Ta2Ru2NiCo3 (C2/m)

Ta2Ru2NiCo3 was modelled from Ta2Ru2RhCo3 (C2/m; itself made from TaCo3 by substitution) by replacing Rh by Ni.

The geometry is from PBEsol (VASP, 450 eV cutoff) under symmetry constraints. Values from the machine-learned potential MACE-MPA-0 follow a separate relaxation.

Computing times, on virtual CPUs of a shared server
Method | k-points | One run
PBEsol (VASP) | 9×9×9 | 94 s on 8 CPUs
MACE-MPA-0 | n/a | under 1 s on 1 CPU
One run is the wall time to compute the 8-atom cell from scratch, at fixed geometry with those k-points, plus any analysis of its bands, orbitals and charges, which differs between methods.

The density of states is a broadened average over interpolated bands, and can be 20% or more from the value at the Fermi level itself. The properties listed below are for a state with no moment on Co or Ni. The k-mesh alone can make changes of about 3% in the density of states, so its trend here is hardly resolved.

The crystal is monoclinic, C2/m (No. 12), with a = 9.025 Å, b = 5.257 Å, c = 5.226 Å, β = 125.3°. Its sites are Co 4f (1/4, 1/4, 1/2), 2c (0, 0, 1/2); Ru 4e (1/4, 1/4, 0); Ni 2b (0, 1/2, 0); Ta 2a (0, 0, 0), 2d (0, 1/2, 1/2).

Formation energy (eV/atom): PBEsol gives −0.223, MACE-MPA-0 gives −0.213
Volume per atom (Å³): PBEsol gives 12.64, MACE-MPA-0 gives 13.21
Bulk modulus (GPa): MACE-MPA-0 gives 246
Density of states at E_F (states/eV per atom): PBEsol gives 1.03

It has no band gap in PBEsol, and the states at the Fermi level are mainly Co d and Ru d.

At 0 K, MACE-MPA-0 finds no imaginary vibration in a supercell of 64 atoms.